Relaxed structures: CaFe2Se4

In CaFe2Se4, every Se atom was replaced by S or Te. Each began in the structure of CaFe2Se4, and the atoms and the lattice relaxed within its symmetry.

CaFe2S4 (I41/amd), spin-polarized, unstable to distortion according to a learned potential, relaxed in PBE:
{"group": "I4_1/amd", "origin": 2, "cell": {"a": 6.804, "c": 11.191}, "sites": [["Ca", "4a", 0, 0.25, 0.875], ["Fe", "8d", 0, 0, 0.5], ["S", "16h", 0, 0.0234, 0.29]]}

CaFe2S4 (Imma), held on the lattice of CaFe2Se4, spin-polarized, relaxed in PBE:
{"group": "Imma", "cell": {"a": 7.266, "b": 7.266, "c": 11.686}, "sites": [["Ca", "4e", 0, 0.25, 0.6251], ["Fe", "4a", 0, 0, 0], ["Fe", "4c", 0.25, 0.25, 0.25], ["S", "8h", 0, 0.0475, 0.234], ["S", "8i", 0.2026, 0.25, 0.0159]]}
